Relaxed structures: GaAlBAs3

One point defect at a time was put into GaAlBAs3: As vacancy (site 2 of 3); B interstitial. The perfect cell has 36 atoms. Its lattice was held, and the atoms relaxed.

GaAlBAs3 (Cm), relaxed in r2SCAN:
{"group": "Cm", "cell": {"a": 12.623, "b": 3.772, "c": 5.448, "beta": 115.46}, "sites": [["Al", "2a", 0.0036, 0, 0.0043], ["As", "2a", 0.0162, 0.5, 0.293], ["As", "2a", 0.1666, 0, 0.8713], ["As", "2a", 0.3175, 0.5, 0.5932], ["B", "2a", 0.1671, 0.5, 0.6603], ["Ga", "2a", 0.329, 0, 0.3279]]}

A neutral As vacancy (site 2 of 3) in GaAlBAs3 (Cm), 36-atom cell, spin-polarized, relaxed in r2SCAN (doubtful: the result may have an error that comes from the set-up or the analysis):
35
Lattice="3.9931 -5.6586 4.8991 -3.9931 -5.6586 -4.8991 4.6371 0 -9.859" pbc="T T T"
Al 0.59 -5.659 -14.615
Ga 1.238 -7.093 -11.617
Ga 1.238 -4.224 -11.617
Al 4.593 -7.541 -9.849
Al 4.593 -3.777 -9.849
As 2.196 -7.485 -9.283
As 2.196 -3.833 -9.283
B 1.739 -5.659 -8.191
As 5.981 -7.689 -7.817
As -0.326 -5.659 -7.85
As 5.981 -3.628 -7.817
Ga 5.238 -5.659 -6.587
Ga -1.08 -7.526 -6.51
Ga -1.08 -3.791 -6.51
As 2.795 -9.444 -6.426
As 2.789 -5.659 -6.382
As 2.795 -1.873 -6.426
Al 2.311 -7.564 -4.975
Al 2.311 -3.753 -4.975
As -0.057 -7.537 -4.269
As 6.181 -5.659 -4.311
As -0.057 -3.781 -4.269
B 5.685 -7.547 -3.3
B -0.216 -5.659 -3.317
B 5.685 -3.77 -3.3
B -0.597 -9.432 -3.184
B -0.597 -1.885 -3.184
As 3.647 -7.551 -2.923
As 3.647 -3.766 -2.923
Ga 2.935 -5.659 -1.587
As 0.472 -9.455 -1.359
As 0.491 -5.659 -1.42
As 0.472 -1.863 -1.359
Al 6.231 -5.659 -0.073
As 3.884 -5.659 0.674

A neutral As vacancy (site 2 of 3) in GaAlBAs3 (Cm), 36-atom cell, spin-polarized, relaxed in PBEsol (doubtful: the result may have an error that comes from the set-up or the analysis):
35
Lattice="3.9821 -5.6327 4.8905 -3.9821 -5.6327 -4.8905 4.6314 0 -9.8474" pbc="T T T"
Al 0.669 -5.633 -14.466
Ga 1.253 -7.043 -11.629
Ga 1.253 -4.222 -11.629
Al 4.58 -7.524 -9.832
Al 4.58 -3.741 -9.832
As 2.177 -7.457 -9.274
As 2.177 -3.808 -9.274
B 1.74 -5.633 -8.196
As 5.981 -7.653 -7.805
As -0.313 -5.633 -7.846
As 5.981 -3.612 -7.805
Ga 5.242 -5.633 -6.571
Ga -1.088 -7.489 -6.505
Ga -1.088 -3.777 -6.505
As 2.795 -9.397 -6.442
As 2.787 -5.633 -6.395
As 2.795 -1.868 -6.442
Al 2.302 -7.526 -4.974
Al 2.302 -3.739 -4.974
As -0.077 -7.507 -4.252
As 6.186 -5.633 -4.3
As -0.077 -3.758 -4.252
B 5.671 -7.506 -3.313
B -0.177 -5.633 -3.328
B 5.671 -3.76 -3.313
B -0.59 -1.865 -3.169
As 3.642 -7.516 -2.923
As 3.642 -3.749 -2.923
Ga 2.92 -5.633 -1.586
As 0.461 -5.633 -1.418
As 0.463 -9.442 -1.349
As 0.463 -1.823 -1.349
Al 6.214 -5.633 -0.086
As 3.862 -5.633 0.68
B 3.393 -3.767 1.722

A neutral B interstitial in GaAlBAs3 (Cm), 36-atom cell, spin-polarized, relaxed in r2SCAN:
37
Lattice="3.9931 -5.6586 4.8991 -3.9931 -5.6586 -4.8991 4.6371 0 -9.859" pbc="T T T"
As 2.029 -5.689 -12.823
Ga 1.277 -7.564 -11.507
Ga 1.236 -3.84 -11.504
As 2.283 -4.191 -9.301
As 2.246 -7.564 -9.242
B 1.745 -9.274 -8.201
B 1.744 -5.853 -8.201
B 1.758 -2.675 -8.177
As -0.313 -5.709 -7.855
As 6.022 -3.779 -7.923
As 6.009 -7.564 -7.833
Ga 5.23 -5.63 -6.604
Ga -1.111 -7.564 -6.517
Ga -1.044 -3.824 -6.519
As 2.795 -9.433 -6.389
As 2.795 -5.695 -6.39
As 2.819 -1.904 -6.393
Al 2.264 -3.807 -4.969
Al 2.324 -7.564 -4.942
As 6.276 -5.279 -4.401
As -0.053 -7.564 -4.306
As -0.081 -3.788 -4.279
B -0.548 -9.433 -3.281
B 5.755 -6.794 -3.275
B -0.548 -5.695 -3.281
B -0.577 -1.905 -3.259
As 3.68 -3.76 -2.958
As 3.726 -7.564 -2.919
Ga 2.951 -5.644 -1.621
As 0.509 -9.422 -1.48
As 0.51 -5.706 -1.48
As 0.427 -1.905 -1.437
Al 0 -11.287 -0.066
Al 6.258 -5.661 -0.068
Al 0 -3.841 -0.066
Al -0.008 -7.564 -0.018
As 3.912 -5.68 0.62

A neutral B interstitial in GaAlBAs3 (Cm), 36-atom cell, spin-polarized, relaxed in PBEsol:
37
Lattice="3.9821 -5.6327 4.8905 -3.9821 -5.6327 -4.8905 4.6314 0 -9.8474" pbc="T T T"
As 2.043 -5.661 -12.808
Ga 1.289 -7.529 -11.493
Ga 1.238 -3.822 -11.484
As 2.276 -4.178 -9.284
As 2.239 -7.529 -9.227
B 1.741 -9.226 -8.19
B 1.741 -5.831 -8.19
B 1.758 -2.671 -8.148
As 6.025 -3.764 -7.918
As 6.006 -7.529 -7.824
As -0.302 -5.686 -7.849
Ga 5.22 -5.604 -6.594
Ga -1.033 -3.812 -6.504
As 2.787 -9.391 -6.395
As 2.787 -5.667 -6.395
As 2.82 -1.896 -6.402
Al 2.252 -3.79 -4.963
Al 2.323 -7.529 -4.933
As 6.258 -5.247 -4.393
As -0.055 -7.529 -4.292
As -0.088 -3.77 -4.26
B -0.541 -9.389 -3.283
B 5.741 -6.754 -3.256
B -0.541 -5.669 -3.283
B -0.575 -1.896 -3.259
As 3.68 -3.739 -2.959
As 3.734 -7.529 -2.915
Ga 2.949 -5.614 -1.614
Ga 2.871 -1.896 -1.611
As 0.511 -9.375 -1.494
As 0.511 -5.683 -1.494
As 0.421 -1.896 -1.445
Al -0.001 -11.232 -0.065
Al 6.234 -5.635 -0.072
Al -0.001 -3.826 -0.065
Al -0.01 -7.529 -0.015
As 3.894 -5.656 0.631
